Relaxed structures from a DFT study of W on Al's site in AlN (P63mc)

They can include metastable forms and reference structures, such as a clean host or a free molecule. Learned potentials proposed many of the starting structures, and made any amorphous part.

A periodic cell (Al31N32W, charge +3), relaxed in r2SCAN:
64
Lattice="7.7677 2.6908 -4.9791 -1.5535 8.0724 -4.9791 7.7677 2.6908 4.9791" pbc="T T T"
N 4.661 9.871 -8.051
N 7.766 9.87 -8.053
Al 6.214 8.972 -7.455
N 4.665 6.276 -5.565
N 7.77 6.28 -5.56
N 3.116 8.963 -5.565
N 6.22 8.974 -5.561
N 9.312 8.976 -5.567
N 10.864 11.664 -5.567
W 7.764 4.484 -5.023
Al 3.104 7.177 -4.967
Al 4.666 9.86 -4.975
Al 7.766 9.86 -4.966
Al 10.868 9.87 -4.972
Al 4.579 4.523 -4.947
Al 6.139 7.228 -4.946
Al 9.393 7.231 -4.948
Al 12.415 12.467 -4.947
N 1.555 4.488 -3.071
N 4.661 4.486 -3.071
N 7.765 4.486 -3.143
N 10.869 4.484 -3.074
N 3.109 7.174 -3.074
N 6.212 7.174 -3.071
N 9.316 7.172 -3.072
N 12.416 7.177 -3.068
N 4.657 9.863 -3.071
N 7.766 9.86 -3.063
N 10.873 9.867 -3.077
N 13.973 9.875 -3.068
Al 3.1 3.587 -2.483
Al 1.566 6.28 -2.484
Al 4.651 6.283 -2.471
Al 10.872 6.276 -2.476
Al 3.111 8.957 -2.484
Al 6.21 8.974 -2.483
Al 9.332 8.977 -2.483
Al 12.419 8.974 -2.49
Al 10.872 11.646 -2.483
Al 6.139 3.547 -2.441
Al 9.394 3.544 -2.438
Al 7.764 6.364 -2.44
N 1.554 0.897 -0.582
N 3.106 3.587 -0.583
N 6.218 3.592 -0.57
N 9.315 3.591 -0.568
N 4.652 6.282 -0.579
N 7.765 6.272 -0.569
N 10.873 6.271 -0.582
N 13.981 6.276 -0.585
N 6.213 8.969 -0.583
N 9.33 8.964 -0.586
Al 3.194 1.828 0.031
Al 4.657 4.503 0.007
Al 7.767 4.484 0.017
Al 10.88 4.488 0.012
Al 6.195 7.168 0.007
Al 9.329 7.173 0.004
Al 7.779 9.773 0.031
N 10.878 4.487 1.916
N 7.763 4.487 1.953
Al 6.184 3.575 2.396
Al 9.344 3.574 2.398
Al 7.764 6.309 2.393

A periodic cell (Al31N32W, charge +1, atomic moments summing to 1.8 μB), relaxed in r2SCAN:
64
Lattice="7.7677 2.6908 -4.9791 -1.5535 8.0724 -4.9791 7.7677 2.6908 4.9791" pbc="T T T"
N 4.658 9.868 -8.044
N 7.771 9.862 -8.041
Al 3.11 8.966 -7.458
Al 6.211 8.975 -7.457
N 4.67 6.272 -5.557
N 7.766 6.426 -5.591
N 3.129 8.965 -5.563
N 6.211 8.988 -5.565
N 9.329 8.987 -5.564
N 10.862 11.644 -5.565
W 7.767 4.484 -5.162
Al 3.109 7.174 -4.973
Al 4.666 9.87 -4.977
Al 7.768 9.864 -4.98
Al 10.873 9.866 -4.964
Al 4.593 4.492 -4.946
Al 0.026 7.115 -4.946
Al 6.173 7.228 -4.946
Al 9.358 7.226 -4.947
Al 12.402 12.499 -4.948
N 1.562 4.492 -3.082
N 4.653 4.484 -3.06
N 7.765 4.485 -3.072
N 10.878 4.482 -3.062
N 3.11 7.173 -3.079
N 6.209 7.18 -3.06
N 9.318 7.176 -3.064
N 12.41 7.183 -3.083
N 4.658 9.854 -3.081
N 7.769 9.853 -3.083
N 10.873 9.867 -3.066
N 13.967 9.878 -3.084
Al 3.102 3.583 -2.478
Al 6.2 3.583 -2.473
Al 9.332 3.58 -2.471
Al -0.003 3.65 -2.525
Al 1.566 6.282 -2.48
Al 4.655 6.28 -2.477
Al 7.764 6.292 -2.473
Al 10.868 6.277 -2.479
Al 3.109 8.956 -2.48
Al 6.215 8.975 -2.478
Al 9.325 8.968 -2.478
Al 12.426 8.971 -2.482
N 1.682 0.822 -0.613
N 3.099 3.582 -0.577
N 6.215 3.598 -0.565
N 9.308 3.595 -0.564
N 13.852 6.206 -0.613
N 4.653 6.282 -0.583
N 7.759 6.271 -0.564
N 10.855 6.27 -0.587
N 6.215 8.979 -0.577
N 9.336 8.952 -0.584
Al 3.172 1.801 0.033
Al 4.653 4.496 -0.001
Al 7.762 4.486 0.042
Al 10.876 4.484 -0.001
Al 6.2 7.176 -0.001
Al 9.32 7.168 0.001
N 10.887 4.489 1.896
N 7.764 4.486 2.022
Al 6.157 3.558 2.453
Al 9.374 3.557 2.452

A periodic cell (Al31N32W, charge -1), relaxed in r2SCAN:
64
Lattice="7.7677 2.6908 -4.9791 -1.5535 8.0724 -4.9791 7.7677 2.6908 4.9791" pbc="T T T"
N 7.772 9.848 -8.034
N 4.659 9.85 -8.037
Al 3.105 8.968 -7.451
Al 6.215 8.961 -7.454
N 7.765 6.543 -5.581
N 3.147 8.967 -5.558
N 6.205 9.003 -5.565
N 9.344 8.996 -5.56
N 10.863 11.626 -5.56
W 7.773 4.482 -5.504
N 4.669 6.273 -5.55
Al 3.108 7.175 -4.973
Al 4.672 9.893 -4.981
Al 7.771 9.873 -4.99
Al 10.88 9.863 -4.953
Al 4.596 4.479 -4.936
Al 0.033 7.125 -4.94
Al 6.187 7.234 -4.937
Al 9.348 7.224 -4.94
Al 12.399 12.51 -4.939
N 7.763 4.488 -3.152
N 1.552 4.484 -3.089
N 4.633 4.492 -3.051
N 10.893 4.491 -3.055
N 3.103 7.178 -3.078
N 6.194 7.196 -3.051
N 9.335 7.184 -3.058
N 12.424 7.179 -3.095
N 4.661 9.868 -3.089
N 7.776 9.858 -3.097
N 10.883 9.862 -3.054
N 13.977 9.869 -3.095
Al -0.004 3.599 -2.465
Al 3.083 3.57 -2.475
Al 6.228 3.6 -2.537
Al 9.3 3.6 -2.534
Al 1.56 6.269 -2.475
Al 4.652 6.283 -2.476
Al 7.764 6.26 -2.537
Al 10.883 6.282 -2.475
Al 3.119 8.968 -2.474
Al 6.218 8.999 -2.475
Al 9.322 8.972 -2.472
Al 12.451 8.957 -2.477
N 1.79 0.76 -0.611
N 3.102 3.581 -0.573
N 6.208 3.599 -0.615
N 9.317 3.59 -0.614
N 13.751 6.148 -0.601
N 4.653 6.282 -0.585
N 7.755 6.277 -0.615
N 10.841 6.27 -0.586
N 9.343 8.935 -0.579
N 6.217 8.977 -0.573
Al 3.168 1.791 0.039
Al 4.665 4.49 -0.008
Al 7.765 4.486 -0.008
Al 10.871 4.478 -0.011
Al 6.211 7.169 -0.008
Al 9.304 7.152 -0.002
N 7.773 4.482 1.881
N 10.886 4.482 1.883
Al 6.203 3.585 2.515
Al 9.341 3.576 2.505

A periodic cell (Al31N32W, charge -1, atomic moments summing to 1.5 μB), relaxed in r2SCAN:
64
Lattice="7.7677 2.6908 -4.9791 -1.5535 8.0724 -4.9791 7.7677 2.6908 4.9791" pbc="T T T"
N 4.661 9.869 -8.048
N 7.778 9.851 -8.032
Al 3.117 8.977 -7.46
Al 6.208 8.972 -7.461
N 4.63 6.296 -5.562
N 7.692 6.499 -5.586
N 3.149 8.985 -5.564
N 6.192 9.008 -5.573
N 9.342 8.97 -5.567
N 10.884 11.642 -5.566
W 7.978 4.361 -5.324
Al 4.587 4.509 -4.95
Al 3.081 7.19 -4.981
Al 6.157 7.226 -4.95
Al 9.302 7.164 -4.959
Al 7.772 9.848 -5.008
Al 4.668 9.898 -4.977
Al 10.872 9.868 -4.966
Al 12.428 12.58 -4.959
N 1.548 4.479 -3.082
N 4.634 4.499 -3.058
N 7.764 4.487 -3.062
N 10.894 4.484 -3.053
N 3.098 7.181 -3.082
N 6.189 7.191 -3.058
N 9.32 7.174 -3.07
N 12.416 7.189 -3.094
N 7.776 9.83 -3.121
N 4.663 9.874 -3.083
N 10.867 9.871 -3.064
N 13.964 9.871 -3.093
Al -0.009 3.62 -2.456
Al 3.093 3.579 -2.483
Al 6.219 3.603 -2.517
Al 9.304 3.598 -2.505
Al 1.564 6.267 -2.477
Al 4.648 6.286 -2.479
Al 7.757 6.267 -2.517
Al 10.87 6.283 -2.481
Al 3.122 8.966 -2.476
Al 6.215 8.986 -2.482
Al 9.32 8.956 -2.481
Al 12.424 8.971 -2.48
N 1.882 0.708 -0.711
N 3.111 3.598 -0.588
N 6.207 3.61 -0.588
N 9.322 3.587 -0.579
N 13.75 6.234 -0.607
N 4.647 6.286 -0.587
N 7.745 6.272 -0.588
N 10.83 6.278 -0.594
N 9.327 8.925 -0.585
N 6.207 8.961 -0.588
Al 3.167 1.817 0.034
Al 4.655 4.502 -0.006
Al 7.765 4.486 0.016
Al 10.893 4.49 -0.029
Al 6.197 7.172 -0.006
Al 9.297 7.152 0.002
Al 7.777 9.804 0.033
N 10.91 4.496 1.858
N 7.781 4.477 1.967
Al 9.399 3.543 2.409
Al 6.182 3.579 2.523

A periodic cell (Al31N32W, charge -3), relaxed in r2SCAN:
64
Lattice="7.7677 2.6908 -4.9791 -1.5535 8.0724 -4.9791 7.7677 2.6908 4.9791" pbc="T T T"
N 4.638 9.861 -7.998
N 7.793 9.73 -7.888
Al 3.059 8.995 -7.427
Al 6.184 8.952 -7.416
N 7.675 6.399 -5.611
N 4.59 6.319 -5.54
N 9.373 8.905 -5.513
N 3.059 9.011 -5.508
N 6.151 8.975 -5.544
N 10.957 11.647 -5.513
W 8.261 4.199 -5.061
Al 7.78 9.815 -5.076
Al 4.635 4.517 -4.964
Al 6.173 7.181 -4.964
Al 4.625 9.883 -4.951
Al 9.29 7.001 -4.926
Al 3.037 7.215 -4.942
Al 10.877 9.864 -4.934
Al 12.561 12.669 -4.924
Al -0.112 7.209 -4.831
N 7.752 9.815 -3.188
N 1.549 4.452 -3.064
N 4.639 4.501 -3.072
N 6.188 7.186 -3.072
N 12.403 7.219 -3.076
N 4.686 9.886 -3.063
N 13.93 9.865 -3.077
N 3.103 7.178 -3.038
N 9.313 7.197 -3.02
N 10.842 9.884 -3.027
N 7.685 4.532 -2.859
N 11.004 4.529 -2.909
Al 9.306 3.596 -2.714
Al 3.107 3.573 -2.491
Al 6.19 3.592 -2.472
Al 4.659 6.278 -2.469
Al 7.751 6.297 -2.473
Al 6.226 8.976 -2.491
Al 12.394 8.988 -2.452
Al 1.586 6.217 -2.406
Al 10.873 6.312 -2.437
Al 3.176 8.972 -2.406
Al 9.274 8.996 -2.449
N 1.84 0.726 -1.029
N 3.17 3.626 -0.616
N 6.178 3.585 -0.567
N 9.35 3.569 -0.596
N 4.659 6.279 -0.574
N 7.752 6.311 -0.567
N 10.839 6.328 -0.565
N 13.831 6.296 -0.631
N 6.212 8.897 -0.614
N 9.262 8.988 -0.529
Al 7.767 4.484 -0.118
Al 10.924 4.497 -0.098
Al 4.658 4.504 0.014
Al 6.196 7.168 0.014
Al 9.29 7.196 0.028
Al 3.02 1.874 0.147
N 7.728 4.508 1.801
N 10.911 4.523 1.79
Al 9.33 3.583 2.167
Al 6.198 3.62 2.503
Al 7.732 6.276 2.502

A periodic cell (Al31N32W, charge -2, atomic moments summing to 0.8 μB), relaxed in r2SCAN:
64
Lattice="7.7677 2.6908 -4.9791 -1.5535 8.0724 -4.9791 7.7677 2.6908 4.9791" pbc="T T T"
N 7.786 9.767 -7.954
N 4.644 9.869 -8.019
Al 3.078 8.989 -7.441
Al 6.19 8.96 -7.432
N 7.686 6.38 -5.602
N 6.171 8.98 -5.553
N 4.605 6.311 -5.546
N 9.353 8.925 -5.53
N 3.092 9 -5.527
N 10.924 11.648 -5.529
W 8.214 4.232 -4.984
Al 4.632 4.513 -4.966
Al 3.061 7.203 -4.953
Al 6.178 7.182 -4.967
Al 7.775 9.832 -5.046
Al 4.644 9.883 -4.952
Al 9.286 7.061 -4.945
Al -0.047 7.152 -4.886
Al 10.872 9.864 -4.946
Al 12.495 12.638 -4.946
N 7.757 9.828 -3.155
N 1.543 4.461 -3.063
N 4.628 4.499 -3.071
N 3.1 7.179 -3.05
N 6.187 7.194 -3.071
N 12.407 7.214 -3.076
N 4.679 9.886 -3.061
N 13.938 9.869 -3.077
N 10.979 4.522 -2.965
N 9.311 7.186 -3.039
N 10.848 9.882 -3.043
N 7.676 4.533 -2.873
Al 9.306 3.604 -2.647
Al 3.098 3.58 -2.488
Al 6.173 3.595 -2.467
Al 4.656 6.28 -2.475
Al 7.742 6.304 -2.469
Al 10.874 6.306 -2.45
Al 6.218 8.98 -2.488
Al 9.291 8.981 -2.465
Al 12.399 8.987 -2.459
Al 1.574 6.236 -2.43
Al 3.158 8.971 -2.429
N 1.838 0.725 -0.91
N 3.147 3.618 -0.603
N 6.179 3.587 -0.565
N 9.343 3.573 -0.607
N 4.655 6.283 -0.58
N 7.748 6.308 -0.567
N 10.842 6.308 -0.572
N 13.845 6.295 -0.617
N 6.208 8.927 -0.599
N 9.294 8.962 -0.552
Al 7.764 4.485 -0.091
Al 10.905 4.493 -0.067
Al 4.654 4.505 0.015
Al 6.193 7.173 0.014
Al 9.298 7.178 0.025
Al 3.09 1.853 0.103
N 7.743 4.499 1.828
N 10.899 4.512 1.825
Al 9.333 3.578 2.252
Al 6.198 3.62 2.506
Al 7.731 6.277 2.501

A periodic cell (Al31N32W, charge -2, atomic moments summing to 2.3 μB), relaxed in r2SCAN:
64
Lattice="7.7677 2.6908 -4.9791 -1.5535 8.0724 -4.9791 7.7677 2.6908 4.9791" pbc="T T T"
N 7.792 9.783 -7.979
N 4.646 9.865 -8.022
Al 3.083 8.982 -7.437
Al 6.204 8.966 -7.444
N 7.723 6.411 -5.604
N 6.182 8.984 -5.562
N 4.631 6.295 -5.547
N 9.361 8.944 -5.545
N 3.108 8.987 -5.534
N 10.916 11.638 -5.545
Al 4.633 4.493 -4.967
Al 3.073 7.194 -4.963
Al 6.192 7.194 -4.967
Al 7.778 9.843 -5.047
Al 4.646 9.872 -4.955
Al 10.878 9.864 -4.951
W 8.056 4.318 -4.907
Al 9.305 7.118 -4.948
Al -0.042 7.225 -4.921
Al 12.47 12.599 -4.948
N 7.765 9.825 -3.16
N 1.554 4.465 -3.067
N 4.627 4.49 -3.07
N 3.111 7.173 -3.061
N 6.192 7.201 -3.07
N 12.409 7.204 -3.074
N 4.678 9.876 -3.067
N 13.946 9.868 -3.074
N 10.959 4.504 -2.999
N 9.314 7.188 -3.043
N 10.857 9.876 -3.048
N 7.646 4.555 -2.808
Al 9.279 3.611 -2.654
Al -0.02 3.594 -2.486
Al 3.096 3.57 -2.489
Al 1.577 6.246 -2.451
Al 4.663 6.276 -2.477
Al 10.871 6.288 -2.465
Al 3.146 8.965 -2.451
Al 6.224 8.987 -2.489
Al 9.298 8.983 -2.458
Al 12.408 8.98 -2.462
Al 6.16 3.585 -2.444
Al 7.743 6.326 -2.443
N 1.836 0.732 -0.886
N 3.125 3.596 -0.599
N 9.339 3.577 -0.61
N 13.844 6.249 -0.624
N 4.662 6.277 -0.577
N 10.845 6.298 -0.583
N 6.215 8.948 -0.599
N 9.306 8.958 -0.556
N 6.175 3.581 -0.545
N 7.753 6.315 -0.545
Al 7.767 4.484 -0.076
Al 10.899 4.485 -0.068
Al 4.644 4.49 0.018
Al 6.2 7.186 0.018
Al 9.308 7.184 0.024
Al 3.042 1.805 0.059
N 10.908 4.506 1.819
N 7.758 4.49 1.865
Al 9.356 3.567 2.302
Al 6.199 3.601 2.494

A periodic cell (Al31N32W, charge -2, atomic moments summing to 3.6 μB), relaxed in r2SCAN:
64
Lattice="7.7677 2.6908 -4.9791 -1.5535 8.0724 -4.9791 7.7677 2.6908 4.9791" pbc="T T T"
N 4.641 9.847 -8.025
N 7.789 9.838 -8.023
Al 6.211 8.963 -7.45
Al 3.086 8.969 -7.445
N 7.758 6.439 -5.724
N 4.629 6.296 -5.572
N 9.351 8.947 -5.553
N 3.093 8.974 -5.551
N 6.202 8.964 -5.561
N 10.909 11.645 -5.553
Al 4.708 4.499 -4.971
Al 6.224 7.127 -4.971
Al 9.296 7.115 -4.961
Al -0.037 7.222 -4.962
Al 3.084 7.188 -4.97
Al 4.648 9.847 -4.979
Al 7.781 9.826 -4.985
Al 10.876 9.865 -4.967
Al 12.467 12.608 -4.961
W 7.766 4.485 -4.706
N 1.571 4.486 -3.102
N 4.637 4.481 -3.057
N 3.11 7.173 -3.068
N 6.205 7.197 -3.057
N 12.4 7.199 -3.105
N 7.763 9.843 -3.105
N 4.668 9.85 -3.102
N 10.861 9.874 -3.069
N 13.947 9.878 -3.105
N 10.91 4.479 -3.044
N 9.327 7.201 -3.046
N 7.773 4.482 -2.593
Al 3.093 3.58 -2.487
Al 6.185 3.569 -2.453
Al 1.569 6.251 -2.467
Al 4.666 6.274 -2.487
Al 7.769 6.312 -2.453
Al 10.877 6.283 -2.471
Al 3.138 8.969 -2.467
Al 6.213 8.984 -2.487
Al 9.311 8.987 -2.466
Al 12.416 8.976 -2.485
Al 9.359 3.565 -2.448
N 1.689 0.818 -0.746
N 13.838 6.205 -0.745
N 3.106 3.589 -0.598
N 4.66 6.278 -0.593
N 10.873 6.291 -0.582
N 6.212 8.968 -0.598
N 9.309 8.978 -0.572
N 9.388 3.548 -0.541
N 6.16 3.56 -0.544
N 7.764 6.338 -0.544
Al 7.773 4.481 -0.131
Al 3.048 1.801 0.018
Al 4.635 4.486 -0.004
Al 10.916 4.492 -0.006
Al 6.199 7.196 -0.004
Al 9.331 7.195 0.001
N 7.763 4.487 1.807
N 10.892 4.499 1.874
Al 6.208 3.593 2.41
Al 9.319 3.588 2.407
Al 7.759 6.28 2.41

A periodic cell (Al31N32W, atomic moments summing to 0.9 μB), relaxed in r2SCAN:
64
Lattice="7.7677 2.6908 -4.9791 -1.5535 8.0724 -4.9791 7.7677 2.6908 4.9791" pbc="T T T"
N 4.66 9.863 -8.046
N 7.774 9.856 -8.041
Al 3.113 8.969 -7.461
Al 6.212 8.968 -7.463
N 4.665 6.276 -5.561
N 7.747 6.482 -5.592
N 3.14 8.968 -5.566
N 6.207 8.995 -5.573
N 9.337 8.988 -5.568
N 10.866 11.637 -5.568
W 7.826 4.446 -5.354
Al 3.108 7.175 -4.98
Al 4.671 9.882 -4.985
Al 7.77 9.863 -4.995
Al 10.876 9.865 -4.966
Al 4.594 4.49 -4.944
Al 0.03 7.112 -4.945
Al 6.178 7.229 -4.944
Al 9.336 7.216 -4.949
Al 12.401 12.524 -4.949
N 1.561 4.488 -3.089
N 4.645 4.49 -3.057
N 7.77 4.483 -3.114
N 10.887 4.485 -3.061
N 3.106 7.176 -3.085
N 6.202 7.187 -3.057
N 9.324 7.178 -3.067
N 12.417 7.183 -3.098
N 7.774 9.848 -3.1
N 4.661 9.858 -3.09
N 10.873 9.867 -3.067
N 13.97 9.873 -3.097
Al 0.002 3.641 -2.491
Al 3.097 3.578 -2.481
Al 6.224 3.595 -2.512
Al 9.311 3.594 -2.502
Al 1.566 6.277 -2.481
Al 4.654 6.283 -2.481
Al 7.766 6.267 -2.513
Al 10.875 6.281 -2.484
Al 3.115 8.959 -2.481
Al 6.217 8.983 -2.481
Al 9.324 8.964 -2.482
Al 12.431 8.968 -2.488
N 1.759 0.78 -0.638
N 3.095 3.581 -0.58
N 6.212 3.601 -0.589
N 9.309 3.595 -0.582
N 13.792 6.195 -0.615
N 4.652 6.284 -0.59
N 7.755 6.273 -0.589
N 10.848 6.272 -0.593
N 9.338 8.941 -0.587
N 6.214 8.984 -0.58
Al 3.178 1.801 0.034
Al 4.655 4.495 -0.012
Al 7.761 4.489 0.025
Al 10.878 4.484 -0.016
Al 6.203 7.176 -0.011
Al 9.312 7.158 -0.005
N 10.893 4.489 1.879
N 7.764 4.487 1.984
Al 9.375 3.556 2.445
Al 6.168 3.559 2.486

A periodic cell (Al31N32W, atomic moments summing to 2.4 μB), relaxed in r2SCAN:
64
Lattice="7.7677 2.6908 -4.9791 -1.5535 8.0724 -4.9791 7.7677 2.6908 4.9791" pbc="T T T"
N 4.66 9.876 -8.058
N 7.776 9.86 -8.046
Al 3.117 8.973 -7.469
Al 6.208 8.979 -7.466
N 4.644 6.288 -5.57
N 7.712 6.44 -5.612
N 3.146 8.975 -5.573
N 6.202 8.996 -5.575
N 9.333 8.973 -5.573
N 10.875 11.646 -5.573
W 7.922 4.403 -5.122
Al 4.609 4.505 -4.966
Al 3.097 7.182 -4.984
Al 6.169 7.211 -4.966
Al 9.315 7.181 -4.972
Al 7.77 9.85 -4.997
Al 4.669 9.882 -4.979
Al 10.871 9.867 -4.974
Al 12.416 12.558 -4.972
N 1.552 4.484 -3.086
N 4.647 4.492 -3.07
N 10.885 4.48 -3.066
N 3.104 7.177 -3.086
N 6.201 7.184 -3.07
N 9.313 7.171 -3.079
N 12.404 7.191 -3.098
N 7.772 9.837 -3.106
N 4.66 9.868 -3.085
N 10.866 9.871 -3.075
N 13.957 9.88 -3.098
N 7.763 4.486 -3.005
Al -0.02 3.635 -2.507
Al 3.101 3.585 -2.492
Al 6.201 3.592 -2.483
Al 9.326 3.586 -2.476
Al 1.564 6.274 -2.485
Al 4.653 6.282 -2.488
Al 7.757 6.286 -2.484
Al 10.864 6.279 -2.488
Al 3.116 8.962 -2.486
Al 6.213 8.976 -2.492
Al 9.323 8.957 -2.491
Al 12.418 8.975 -2.487
N 1.8 0.752 -0.685
N 3.103 3.587 -0.595
N 6.207 3.603 -0.571
N 9.322 3.587 -0.565
N 13.818 6.247 -0.63
N 4.65 6.285 -0.595
N 7.75 6.277 -0.571
N 10.846 6.275 -0.596
N 9.339 8.932 -0.595
N 6.212 8.976 -0.593
Al 3.176 1.804 0.021
Al 4.646 4.501 -0.009
Al 7.765 4.486 0.019
Al 10.89 4.49 -0.019
Al 6.194 7.181 -0.01
Al 9.313 7.159 -0.001
Al 7.797 9.797 0.02
N 10.901 4.496 1.872
N 7.778 4.479 1.987
Al 9.39 3.548 2.408
Al 6.163 3.581 2.473

A periodic cell (Al31N32W, charge +2, atomic moments summing to 0.9 μB), relaxed in r2SCAN:
64
Lattice="7.7677 2.6908 -4.9791 -1.5535 8.0724 -4.9791 7.7677 2.6908 4.9791" pbc="T T T"
N 7.766 9.872 -8.05
N 4.659 9.87 -8.04
Al 3.106 8.96 -7.459
Al 6.214 8.974 -7.458
N 4.676 6.271 -5.563
N 7.804 6.348 -5.569
N 3.119 8.962 -5.562
N 6.219 8.979 -5.564
N 9.324 8.983 -5.566
N 10.863 11.65 -5.566
W 7.724 4.497 -5.091
Al 3.109 7.175 -4.97
Al 6.166 7.225 -4.953
Al 4.665 9.862 -4.976
Al 7.771 9.863 -4.974
Al 10.874 9.866 -4.968
Al 4.584 4.507 -4.947
Al 9.391 7.232 -4.939
Al 12.413 12.463 -4.939
N 1.558 4.492 -3.075
N 4.655 4.485 -3.067
N 7.75 4.489 -3.121
N 10.867 4.483 -3.066
N 3.11 7.174 -3.077
N 6.211 7.179 -3.072
N 9.315 7.171 -3.059
N 12.416 7.177 -3.071
N 4.655 9.859 -3.072
N 7.767 9.856 -3.075
N 10.874 9.865 -3.07
N 13.973 9.875 -3.073
Al 3.101 3.585 -2.479
Al 6.168 3.572 -2.453
Al 9.345 3.569 -2.464
Al 1.564 6.285 -2.485
Al 4.654 6.282 -2.476
Al 7.754 6.321 -2.456
Al 10.869 6.275 -2.476
Al 3.105 8.956 -2.484
Al 6.214 8.974 -2.482
Al 9.327 8.972 -2.48
Al 12.423 8.972 -2.488
N 1.597 0.883 -0.614
N 3.111 3.582 -0.578
N 6.22 3.593 -0.566
N 9.312 3.592 -0.57
N 13.925 6.216 -0.576
N 4.659 6.28 -0.581
N 7.765 6.27 -0.567
N 10.865 6.27 -0.583
N 6.221 8.971 -0.58
N 9.333 8.965 -0.584
Al 3.167 1.807 0.03
Al 4.659 4.497 0.004
Al 7.768 4.484 0.029
Al 10.877 4.483 0.005
Al 6.204 7.172 0.004
Al 9.324 7.174 0.002
Al 7.787 9.814 0.026
N 10.883 4.49 1.904
N 7.761 4.488 1.984
Al 6.176 3.567 2.423
Al 9.356 3.567 2.428
Al 7.766 6.323 2.425

A periodic cell (Al31N32W, charge -4, atomic moments summing to 0.6 μB), relaxed in r2SCAN:
64
Lattice="7.7677 2.6908 -4.9791 -1.5535 8.0724 -4.9791 7.7677 2.6908 4.9791" pbc="T T T"
N 7.814 9.749 -7.959
N 4.605 9.767 -7.975
Al 6.205 8.936 -7.45
Al 3.037 8.952 -7.414
N 7.701 6.364 -5.756
N 4.604 6.3 -5.564
N 6.177 8.956 -5.566
N 9.359 8.885 -5.532
N 3.014 8.975 -5.522
N 10.957 11.652 -5.532
Al 6.217 7.133 -5.006
Al 4.597 9.835 -4.989
Al 7.79 9.802 -5.031
Al 10.871 9.857 -4.96
Al 9.238 6.972 -4.908
Al 3.042 7.203 -4.947
Al -0.17 7.377 -4.903
Al 12.551 12.713 -4.91
W 7.841 4.43 -4.426
N 7.762 9.828 -3.157
N 1.571 4.454 -3.114
N 4.635 4.469 -3.085
N 6.207 7.186 -3.086
N 12.401 7.206 -3.119
N 4.688 9.85 -3.114
N 10.847 9.871 -3.059
N 13.932 9.859 -3.12
N 10.994 4.488 -2.977
N 3.12 7.157 -3.044
N 9.369 7.257 -2.995
Al 6.178 3.504 -2.494
Al 9.393 3.54 -2.536
Al 3.087 3.552 -2.498
Al 4.68 6.256 -2.491
Al 7.814 6.334 -2.492
Al 10.89 6.287 -2.47
Al 6.226 8.987 -2.5
Al 12.4 8.974 -2.488
N 7.744 4.487 -2.408
Al 1.586 6.199 -2.437
Al 3.185 8.965 -2.437
Al 9.293 9.021 -2.435
N 1.61 0.852 -0.903
N 13.863 6.275 -0.777
N 6.114 3.53 -0.57
N 9.413 3.523 -0.582
N 3.093 3.585 -0.619
N 4.661 6.267 -0.599
N 10.858 6.301 -0.586
N 7.758 6.377 -0.57
N 6.2 8.966 -0.62
N 9.261 9.03 -0.543
Al 7.76 4.477 -0.287
Al 10.932 4.48 -0.052
Al 4.613 4.467 -0.017
Al 6.196 7.209 -0.018
Al 9.307 7.23 -0.009
Al 12.457 7.178 -0.026
Al 2.834 1.824 0.08
N 7.744 4.488 1.688
N 10.895 4.492 1.822
Al 9.287 3.596 2.295
Al 6.227 3.608 2.385
Al 7.747 6.241 2.385

A periodic cell (Al31N32W, charge -4, atomic moments summing to 2.1 μB), relaxed in r2SCAN:
64
Lattice="7.7677 2.6908 -4.9791 -1.5535 8.0724 -4.9791 7.7677 2.6908 4.9791" pbc="T T T"
N 4.615 9.804 -7.987
N 7.803 9.736 -7.944
Al 6.199 8.933 -7.436
Al 3.044 8.963 -7.424
N 7.712 6.405 -5.768
N 4.602 6.301 -5.566
N 6.167 8.94 -5.554
N 9.365 8.889 -5.526
N 3.018 8.974 -5.524
N 10.953 11.641 -5.526
Al 4.723 4.499 -4.978
Al 6.221 7.099 -4.977
Al 4.604 9.833 -4.983
Al 7.782 9.799 -5.04
Al 10.872 9.853 -4.954
Al 9.248 6.994 -4.921
Al 3.052 7.198 -4.949
Al -0.118 7.344 -4.895
Al 12.529 12.689 -4.926
W 7.909 4.399 -4.545
N 7.759 9.826 -3.16
N 1.571 4.458 -3.109
N 4.621 4.471 -3.063
N 6.198 7.2 -3.062
N 12.391 7.212 -3.119
N 4.685 9.847 -3.11
N 10.847 9.873 -3.053
N 13.922 9.864 -3.12
N 11.002 4.503 -2.961
N 3.112 7.161 -3.045
N 9.345 7.234 -3.005
Al 9.364 3.558 -2.573
Al 3.081 3.55 -2.491
Al 6.176 3.545 -2.482
Al 4.673 6.26 -2.487
Al 7.78 6.317 -2.482
Al 10.889 6.293 -2.455
Al 6.224 8.994 -2.49
Al 12.4 8.974 -2.484
N 7.735 4.493 -2.42
Al 1.58 6.201 -2.429
Al 3.18 8.967 -2.429
Al 9.287 9.012 -2.445
N 1.604 0.85 -0.926
N 13.838 6.244 -0.789
N 6.113 3.529 -0.559
N 9.414 3.521 -0.578
N 3.096 3.577 -0.608
N 4.659 6.269 -0.598
N 10.869 6.316 -0.574
N 7.759 6.379 -0.559
N 6.209 8.971 -0.606
N 9.269 9.025 -0.546
Al 7.763 4.476 -0.296
Al 10.929 4.487 -0.061
Al 4.614 4.47 -0.014
Al 6.195 7.208 -0.014
Al 9.314 7.223 -0.003
Al 2.877 1.8 0.089
N 7.733 4.494 1.69
N 10.894 4.495 1.819
Al 9.283 3.597 2.263
Al 6.215 3.606 2.378
Al 7.741 6.252 2.379
